Trigonal Rh2AlSi2 from first principles

This crystal was built from Co2AlSi2 (P-3m1) by replacing Co by Ni, then replacing Ni by Rh.

How was it computed?
Our DFT code relaxed the cell in r2SCAN, with our DFT code's soft PAW datasets, plane waves to 500 eV, Gaussian smearing of 0.1 eV. That geometry also served for RPA@r2SCAN (VASP). A copy was also relaxed with the hybrid HSE06 (our DFT code) and PBEsol (our DFT code).

Computing times, on virtual CPUs of a shared AMD EPYC server
Method | k-points | One run
r2SCAN (our DFT code) | 12×12×9 | 35 s on 1 CPU
r2SCAN (VASP) | 12×12×9 | not given
PBEsol (our DFT code) | 12×12×9 | 22 s on 1 CPU
r2SCAN+rVV10 (our DFT code) | 12×12×9 | 22 s on 1 CPU
OFR2 (VASP) | 12×12×9 | not given
HSE06 (our DFT code) | 10×10×7 | 29 s on 4 CPUs
HISS (our DFT code) | 10×10×7 | 44 s on 4 CPUs
RPA@r2SCAN (VASP) | n/a | not given
PBEsol+DMFT (w2dynamics) | 14×14×10 | not given
One run is the wall time to compute the 5-atom cell from scratch, at fixed geometry with those k-points, plus any analysis of its bands, orbitals and charges, which differs between methods. The RPA's time for a cell covers about twenty starts of its program, on the primitive cell and several k-meshes, which count as one run. DMFT's k-points and times are for primitive cells, which can have fewer atoms, and one run covers its bands and all the iterations of its loop.

The RPA's numerical error is about 5 meV per atom in a crystal with a clear gap and 15 in one without, or at times three times that, so it doesn't resolve smaller differences. HSE06 tends to make a metal's bands too wide and its moments too large, so a GGA is often nearer to measurement. The density of states is a broadened average over interpolated bands, and can be 20% or more from the value at the Fermi level itself.

Where are the atoms?
The crystal is trigonal, P-3m1 (No. 164), with a = 4.109 Å, c = 4.912 Å. Its sites are Al 1a (0, 0, 0); Si 2d (2/3, 1/3, 0.348); Rh 2d (1/3, 2/3, 0.170).

What does the calculation predict?
Property | r2SCAN | HSE06 | PBEsol | RPA@r2SCAN
Formation energy (eV/atom) | −0.729 | −0.877 | −0.746 | −0.637
Volume per atom (Å³) | 14.36 | 14.20 | 14.34 | n/a
Bulk modulus (GPa) | n/a | 186 | 182 | n/a
Density of states at E_F (states/eV per atom) | 0.23 | 0.20 | 0.23 | n/a
Shear modulus (GPa) | n/a | 70 | 63 | n/a
Debye temperature from elasticity (K) | n/a | 444 | 423 | n/a
Highest phonon at Γ (cm⁻¹) | 380 | 386 | 381 | n/a

It has no band gap in r2SCAN. It has none in HSE06 or HISS either. Dynamical mean-field theory (PBEsol+DMFT in w2dynamics; U = 4.5 eV and J = 0.67 eV on Rh d) describes the paramagnet at 600 K. Such results depend on U and J. The paramagnet is a Fermi liquid. It has a mass enhancement of 1.0 and no large unscreened d moment.

What is known of its stability?
At 0 K, r2SCAN finds no imaginary vibration at the zone centre.